Triclinic Ag2CuHgAs2S6 from first principles

This crystal was modelled from AgHgAsS3 (Cc) by replacing 50% of the Hg by Cd in an ordered pattern, then replacing Cd by Cu.

Method
We optimised the atoms and lattice with plane-wave r2SCAN in VASP. For comparison we relaxed it with PBEsol (VASP) and the machine-learned potential PET-OMat-S.

Computing times, on virtual CPUs of a shared Intel Xeon server
Method | k-points | One run
r2SCAN (VASP) | 6×6×5 | 9.7 min on 16 CPUs
PBEsol (VASP) | 6×6×5 | 3.6 min on 8 CPUs
PET-OMat-S | n/a | under 1 s on 1 CPU
One run is the wall time to compute the 12-atom cell from scratch, at fixed geometry with those k-points, plus any analysis of its bands, orbitals and charges, which differs between methods.

The formation energy's elemental references include the S8 molecule. The density of states is a broadened average over interpolated bands, and can be 20% or more from the value at the Fermi level itself.

Structure
The crystal is triclinic (P1). Its primitive cell in extended XYZ format, in Å:
12
Lattice="3.2455 -5.6141 -0.044 3.2352 5.6048 -0.0953 -3.2254 -0.0292 7.0544" pbc="T T T"
S -0.323 3.984 6.462
S 1.103 -4.312 3.127
S 1.374 3.058 3.541
S 1.186 -0.207 2.756
S 0.13 0.225 6.445
S -0.199 -3.211 6.752
As 0.882 -1.654 5.402
As 2.328 1.626 2.056
Ag -2.288 0.305 5.503
Ag 5.407 -0.156 1.299
Cu 0.982 2.17 5.632
Hg 2.575 -2.096 1.979

Properties
Property | r2SCAN | PBEsol | PET-OMat-S
Formation energy (eV/atom) | −0.171 | −0.126 | −0.112
Volume per atom (Å³) | 21.16 | 19.92 | 22.40
Bulk modulus (GPa) | n/a | n/a | 32
Density of states within 0.4 eV of E_F (states/eV per atom) | 0.39 | 0.38 | n/a

It has no band gap in r2SCAN, and the states at the Fermi level are mainly S p and Cu d.

Stability
At 0 K, PET-OMat-S finds no imaginary vibration in a supercell of 48 atoms.